Relaxed structures: WRuN2

One point defect at a time was put into WRuN2: W vacancy (site 1 of 2); N interstitial; C interstitial. The perfect cell has 32 atoms. Its lattice was held, and the atoms relaxed.

A neutral W vacancy (site 1 of 2) in WRuN2 (P3m1), 32-atom cell, relaxed in PBE:
31
Lattice="2.8873 -5.0009 0 2.8873 5.0009 0 0 0 11.3385" pbc="T T T"
W 2.841 0.13 0.028
W 4.195 2.475 0.028
N 2.86 -1.651 1.138
N 1.365 0.821 1.321
N 4.371 0.811 1.254
N 2.858 3.408 1.321
W 5.732 0.025 2.743
Ru 2.962 0.031 2.954
Ru 4.341 2.42 2.954
Ru 1.444 2.5 3.145
N 1.428 -0.825 4.12
N 2.932 1.641 4.186
N 2.864 -3.333 4.268
N 4.318 -0.814 4.268
Ru 0.073 -0.042 5.574
W 1.48 -2.405 5.701
W 2.823 -0.079 5.701
N 3.003 -1.734 6.791
N 4.371 0.81 6.844
N 1.466 0.761 7.115
N 2.961 3.351 7.115
Ru 4.268 -2.464 8.14
W 5.682 0.053 8.363
Ru 1.456 -2.511 8.583
Ru 2.903 -0.005 8.583
N 1.423 -0.821 9.774
N 2.843 1.693 9.819
N 2.893 -3.3 9.897
N 4.304 -0.855 9.897
Ru 0.011 -0.007 11.152
W 1.496 2.47 11.281

A neutral N interstitial in WRuN2 (P3m1), 32-atom cell, relaxed in PBE:
{"group": "P3m1", "cell": {"a": 5.775, "c": 11.338}, "sites": [["N", "1a", 0, 0, 0.1087], ["N", "1a", 0, 0, 0.6116], ["N", "1c", "2/3", "1/3", 0.3715], ["N", "1c", "2/3", "1/3", 0.6647], ["N", "1c", "2/3", "1/3", 0.8791], ["N", "3d", 0.0123, 0.5061, 0.1234], ["N", "3d", 0.0709, 0.5354, 0.5804], ["N", "3d", 0.1522, 0.3044, 0.3706], ["N", "3d", 0.1589, 0.3179, 0.8843], ["Ru", "1b", "1/3", "2/3", 0.4505], ["Ru", "1b", "1/3", "2/3", 0.9774], ["Ru", "3d", 0.331, 0.1655, 0.2617], ["Ru", "3d", 0.3355, 0.1677, 0.7658], ["W", "1b", "1/3", "2/3", 0.2296], ["W", "1b", "1/3", "2/3", 0.7211], ["W", "3d", 0.351, 0.1755, 0.5121], ["W", "3d", 0.3536, 0.1768, 0.0091]]}

A neutral C interstitial in WRuN2 (P3m1), 32-atom cell, relaxed in PBE:
{"group": "P3m1", "cell": {"a": 5.775, "c": 11.338}, "sites": [["C", "1b", "1/3", "2/3", 0.6561], ["N", "1b", "1/3", "2/3", 0.374], ["N", "1b", "1/3", "2/3", 0.8819], ["N", "1c", "2/3", "1/3", 0.109], ["N", "1c", "2/3", "1/3", 0.6154], ["N", "3d", 0.1294, 0.2588, 0.5794], ["N", "3d", 0.1605, 0.3209, 0.1223], ["N", "3d", 0.3456, 0.1728, 0.8826], ["N", "3d", 0.3626, 0.1813, 0.3702], ["Ru", "1a", 0, 0, 0.4494], ["Ru", "1a", 0, 0, 0.9781], ["Ru", "3d", 0.0132, 0.5066, 0.7665], ["Ru", "3d", 0.5003, 0.0007, 0.263], ["W", "1a", 0, 0, 0.2292], ["W", "1a", 0, 0, 0.7207], ["W", "3d", 0.0152, 0.5076, 0.5143], ["W", "3d", 0.0188, 0.5094, 0.0093]]}
